Relaxed structures: Cu3TaSe4

In Cu3TaSe4, every Se atom was replaced by S or Te. Each began in the structure of Cu3TaSe4, and the atoms and the lattice relaxed within its symmetry.

Cu3TaSe4 (P-43m), relaxed in r2SCAN (GPAW):
{"group": "P-43m", "cell": {"a": 5.681}, "sites": [["Cu", "3d", 0, 0, 0.5], ["Se", "4e", 0.2483, 0.2483, 0.2483], ["Ta", "1a", 0, 0, 0]]}

Cu3TaS4 (P-43m), held on the lattice of Cu3TaSe4, relaxed in PBEsol (VASP):
{"group": "P-43m", "cell": {"a": 5.602}, "sites": [["Cu", "3d", 0, 0, 0.5], ["S", "4e", 0.2374, 0.2374, 0.2374], ["Ta", "1a", 0, 0, 0]]}
